Relaxed structures: K2SiAs2

In K2SiAs2, one As atom in 12 was replaced by S or Se. All runs used one cell of 30 atoms, in which the atoms and the lattice relaxed.

K2SiAs2 (Ibam), relaxed in r2SCAN+D3(BJ)-ATM (our DFT code):
{"group": "Ibam", "cell": {"a": 6.929, "b": 13.206, "c": 6.318}, "sites": [["As", "8j", 0.1691, 0.1009, 0], ["K", "8j", 0.1631, 0.3561, 0], ["Si", "4a", 0, 0, 0.25]]}

K2SiAs2 (started in Ibam), relaxed in r2SCANh (our DFT code):
{"group": "C2/c", "cell": {"a": 9.444, "b": 13.299, "c": 6.342, "beta": 132.18}, "sites": [["As", "8f", 0.1673, 0.0997, 0.6673], ["K", "8f", 0.1648, 0.3562, 0.6648], ["Si", "4e", 0, 0, 0.25]]}

S substituting for As in K2SiAs2 (Ibam), 1 in 12, relaxed in r2SCAN (our DFT code):
30
Lattice="3.512 -6.6353 -3.1545 -3.4987 -6.6394 3.1777 -6.9914 0.0293 -12.6431" pbc="T T T"
Si -3.498 -6.663 -14.222
As -4.705 -7.975 -12.644
K -5.835 -4.719 -12.645
Si -3.531 -6.683 -11.041
As -2.295 -7.942 -9.475
As -4.648 -5.264 -9.518
K -8.113 -4.691 -9.493
K -4.657 -1.87 -9.457
S -5.806 -12.063 -9.448
K -5.827 -8.67 -9.43
As -9.255 -7.923 -9.447
Si -3.493 -6.59 -7.905
K -4.637 -11.322 -6.27
K -1.154 -8.509 -6.304
As -4.727 -7.91 -6.344
As -2.31 -5.272 -6.318
K -5.876 -4.722 -6.303
K -2.331 -1.886 -6.299
Si -3.511 -6.604 -4.74
K 1.137 -8.544 -3.208
As -2.335 -7.949 -3.159
K -1.14 -4.707 -3.162
K -2.324 -11.349 -3.134
As -4.675 -5.274 -3.14
As 2.396 -5.266 -3.113
As -1.17 -1.294 -3.132
Si -3.487 -6.611 -1.56
K -1.132 -8.511 -0.015
As -2.277 -5.289 0.016
Si -3.455 -6.608 1.611

S substituting for As in K2SiAs2 (Ibam), 1 in 12, relaxed in PBEsol (our DFT code) (doubtful: it relaxed to a cell whose proportions differ from the given one's by over 8%):
30
Lattice="3.4909 -6.5885 -3.1461 -3.4638 -6.5813 3.1611 -6.9227 0.0287 -12.5788" pbc="T T T"
Si -3.451 -6.615 -14.158
As -4.653 -7.933 -12.589
K -5.777 -4.692 -12.589
Si -3.488 -6.632 -10.992
As -4.598 -5.196 -9.481
K -8.024 -4.663 -9.456
S -5.75 -11.975 -9.402
K -5.761 -8.591 -9.39
As -9.155 -7.879 -9.394
As -2.259 -7.91 -9.44
K -4.606 -1.855 -9.411
Si -3.45 -6.542 -7.872
K -1.133 -8.432 -6.278
As -4.677 -7.876 -6.318
As -2.274 -5.209 -6.291
K -5.796 -4.695 -6.269
K -2.304 -1.864 -6.269
K -4.578 -11.242 -6.234
Si -3.469 -6.554 -4.72
K 1.136 -8.462 -3.197
K -1.125 -4.677 -3.15
K -2.286 -11.269 -3.122
As -2.303 -7.91 -3.141
As -4.63 -5.205 -3.131
As 2.388 -5.194 -3.098
As -1.161 -1.307 -3.113
Si -3.452 -6.553 -1.553
K -1.124 -8.424 -0.019
As -2.251 -5.211 0.013
Si -3.419 -6.546 1.605

S substituting for As in K2SiAs2 (Ibam), 1 in 12, relaxed in r2SCAN+D3(BJ)-ATM (our DFT code):
30
Lattice="3.4761 -6.5812 -3.1355 -3.4603 -6.5851 3.1613 -6.9175 0.0331 -12.5725" pbc="T T T"
Si -3.457 -6.605 -14.143
As -4.663 -7.915 -12.573
K -5.777 -4.672 -12.571
Si -3.491 -6.625 -10.975
As -4.608 -5.206 -9.463
S -5.724 -11.949 -9.395
K -5.77 -8.612 -9.378
As -9.143 -7.865 -9.395
As -2.258 -7.887 -9.419
K -8.013 -4.649 -9.435
K -4.599 -1.855 -9.404
Si -3.455 -6.533 -7.858
K -1.127 -8.439 -6.268
As -4.689 -7.853 -6.306
As -2.273 -5.215 -6.281
K -5.842 -4.686 -6.267
K -2.319 -1.87 -6.264
K -4.576 -11.223 -6.234
Si -3.474 -6.547 -4.712
K 1.115 -8.475 -3.189
K -2.309 -11.252 -3.113
As -2.298 -7.893 -3.141
As -4.637 -5.217 -3.121
As 2.361 -5.211 -3.093
K -1.112 -4.666 -3.143
As -1.171 -1.293 -3.115
Si -3.45 -6.555 -1.55
K -1.109 -8.443 -0.014
As -2.239 -5.234 0.017
Si -3.418 -6.553 1.603

S substituting for As in K2SiAs2 (Ibam), 1 in 12, relaxed in HSE06 (VASP):
30
Lattice="3.5312 -6.6541 -3.1651 -3.5239 -6.6511 3.1667 -7.0568 0.0056 -12.6656" pbc="T T T"
Si -3.555 -6.714 -14.247
As -4.757 -8.011 -12.666
K -5.922 -4.758 -12.681
Si -3.566 -6.712 -11.081
As -4.673 -5.293 -9.554
S -5.909 -12.154 -9.489
K -5.886 -8.677 -9.459
As -9.356 -7.962 -9.472
As -2.327 -7.957 -9.51
K -8.186 -4.727 -9.536
K -4.693 -1.903 -9.478
Si -3.523 -6.613 -7.938
As -4.759 -7.916 -6.373
K -4.667 -11.348 -6.283
K -1.173 -8.538 -6.324
As -2.345 -5.305 -6.343
K -5.886 -4.72 -6.324
K -2.352 -1.897 -6.311
Si -3.543 -6.628 -4.761
K -2.345 -11.383 -3.156
K 1.127 -8.572 -3.222
As -2.373 -7.97 -3.178
As -4.7 -5.302 -3.157
K -1.159 -4.726 -3.179
As 2.416 -5.296 -3.119
As -1.166 -1.293 -3.13
Si -3.517 -6.634 -1.575
K -1.147 -8.538 -0.025
As -2.312 -5.319 0.004
Si -3.483 -6.628 1.607

Se substituting for As in K2SiAs2 (Ibam), 1 in 12, spin-polarized, relaxed in r2SCAN (our DFT code):
30
Lattice="3.4515 -6.6978 -3.2602 -3.4797 -6.6255 3.078 -7.1418 -0.1894 -12.9081" pbc="T T T"
Si -3.779 -7.105 -14.761
K -5.947 -5.04 -13.004
As -6.031 -1.718 -13.047
As -4.73 -8.16 -12.879
Si -3.576 -6.727 -11.289
K -5.956 -8.696 -9.712
As -2.431 -8.044 -9.702
As -4.847 -5.434 -9.748
K -4.785 -1.953 -9.712
K -8.389 -4.971 -9.632
Se -5.712 -11.941 -9.509
Si -3.626 -6.7 -8.134
K -1.276 -8.614 -6.566
As -2.427 -5.363 -6.551
K -4.702 -11.395 -6.484
As -4.792 -7.996 -6.519
K -5.907 -4.739 -6.494
K -2.435 -1.946 -6.454
Si -3.574 -6.684 -4.945
K 1.027 -8.756 -3.466
K -2.405 -11.479 -3.434
As -2.401 -8.05 -3.379
As 2.191 -5.506 -3.362
As -4.677 -5.335 -3.323
K -1.193 -4.806 -3.342
As -1.235 -1.404 -3.273
Si -3.518 -6.708 -1.762
K -1.136 -8.644 -0.186
As -2.294 -5.424 -0.16
Si -3.507 -6.729 1.397

Se substituting for As in K2SiAs2 (Ibam), 1 in 12, spin-polarized, relaxed in PBEsol (our DFT code) (doubtful: it relaxed to a cell whose proportions differ from the given one's by over 8%):
30
Lattice="3.4583 -6.5944 -3.1664 -3.4878 -6.6104 3.1671 -6.9433 -0.015 -12.6641" pbc="T T T"
Si -3.527 -6.685 -14.302
As -4.669 -7.982 -12.662
K -5.784 -4.754 -12.677
Si -3.528 -6.669 -11.033
Se -5.714 -11.863 -9.482
As -9.234 -7.99 -9.514
As -2.301 -7.937 -9.465
As -4.665 -5.253 -9.511
K -8.108 -4.727 -9.521
K -4.648 -1.877 -9.475
K -5.825 -8.549 -9.428
Si -3.495 -6.574 -7.908
K -4.653 -11.289 -6.29
K -1.181 -8.473 -6.327
As -4.704 -7.907 -6.339
As -2.32 -5.24 -6.327
K -5.821 -4.698 -6.311
K -2.321 -1.872 -6.316
Si -3.502 -6.587 -4.751
K -2.348 -11.324 -3.176
K 1.099 -8.528 -3.246
As -2.338 -7.956 -3.182
As 2.295 -5.26 -3.18
K -1.151 -4.721 -3.177
As -1.163 -1.339 -3.162
As -4.643 -5.244 -3.149
Si -3.474 -6.607 -1.581
K -1.133 -8.495 -0.033
As -2.275 -5.282 -0.002
Si -3.46 -6.612 1.576

Se substituting for As in K2SiAs2 (Ibam), 1 in 12, spin-polarized, relaxed in r2SCAN+D3(BJ)-ATM (our DFT code):
30
Lattice="3.4193 -6.6434 -3.2425 -3.4459 -6.57 3.0591 -7.0608 -0.1895 -12.8191" pbc="T T T"
Si -3.73 -7.048 -14.654
K -5.887 -4.998 -12.921
As -5.94 -1.709 -12.949
As -4.693 -8.117 -12.793
Si -3.54 -6.681 -11.217
As -4.801 -5.377 -9.687
K -5.907 -8.625 -9.644
As -2.387 -7.989 -9.638
K -8.283 -4.924 -9.579
K -4.721 -1.945 -9.644
Se -5.653 -11.846 -9.471
Si -3.583 -6.645 -8.081
K -4.639 -11.301 -6.453
K -1.246 -8.546 -6.519
As -4.752 -7.941 -6.476
As -2.385 -5.309 -6.506
K -5.851 -4.697 -6.458
K -2.415 -1.935 -6.405
Si -3.535 -6.629 -4.911
K -2.388 -11.38 -3.413
K 1.012 -8.684 -3.434
As -2.362 -7.994 -3.352
As 2.166 -5.445 -3.338
As -4.64 -5.28 -3.299
K -1.167 -4.761 -3.321
As -1.231 -1.401 -3.245
Si -3.48 -6.651 -1.745
K -1.106 -8.577 -0.184
As -2.253 -5.367 -0.154
Si -3.467 -6.67 1.396

Se substituting for As in K2SiAs2 (Ibam), 1 in 12, spin-polarized, relaxed in r2SCANh (our DFT code):
30
Lattice="3.449 -6.6899 -3.256 -3.4775 -6.6164 3.0709 -7.1415 -0.1924 -12.8901" pbc="T T T"
Si -3.784 -7.103 -14.746
K -5.951 -5.037 -12.985
As -6.037 -1.72 -13.033
As -4.723 -8.144 -12.859
Si -3.572 -6.714 -11.272
K -5.955 -8.684 -9.701
As -2.433 -8.03 -9.688
As -4.846 -5.433 -9.734
K -4.783 -1.95 -9.699
K -8.389 -4.969 -9.616
Se -5.706 -11.924 -9.488
Si -3.626 -6.693 -8.123
K -1.276 -8.605 -6.558
K -4.698 -11.379 -6.476
As -4.79 -7.982 -6.511
As -2.428 -5.362 -6.543
K -5.905 -4.731 -6.485
K -2.437 -1.946 -6.446
Si -3.573 -6.677 -4.94
K 1.024 -8.75 -3.465
K -2.407 -11.466 -3.434
As -2.402 -8.038 -3.377
As 2.187 -5.507 -3.361
As -4.674 -5.333 -3.321
K -1.193 -4.801 -3.34
As -1.236 -1.401 -3.271
Si -3.518 -6.701 -1.764
K -1.135 -8.636 -0.188
As -2.297 -5.424 -0.163
Si -3.508 -6.724 1.389

Se substituting for As in K2SiAs2 (Ibam), 1 in 12, spin-polarized, relaxed in HSE06 (VASP):
30
Lattice="3.4699 -6.7066 -3.2721 -3.4975 -6.6319 3.085 -7.1835 -0.1934 -12.9512" pbc="T T T"
Si -3.791 -7.108 -14.814
As -6.09 -1.724 -13.098
K -6.006 -5.055 -13.044
As -4.733 -8.154 -12.923
Si -3.591 -6.732 -11.328
K -5.994 -8.707 -9.753
As -4.868 -5.456 -9.782
As -2.463 -8.051 -9.734
K -8.433 -4.984 -9.654
K -4.809 -1.964 -9.743
Se -5.744 -11.96 -9.524
Si -3.65 -6.712 -8.163
K -1.278 -8.622 -6.592
As -2.456 -5.378 -6.58
K -4.724 -11.411 -6.511
As -4.805 -8 -6.541
K -5.94 -4.748 -6.504
K -2.456 -1.947 -6.482
Si -3.592 -6.694 -4.966
K -2.423 -11.495 -3.452
K 1.032 -8.764 -3.478
As -2.426 -8.054 -3.395
As 2.215 -5.522 -3.379
K -1.195 -4.814 -3.358
As -4.686 -5.348 -3.34
As -1.23 -1.401 -3.288
Si -3.537 -6.716 -1.775
K -1.143 -8.652 -0.184
As -2.324 -5.437 -0.168
Si -3.529 -6.739 1.393
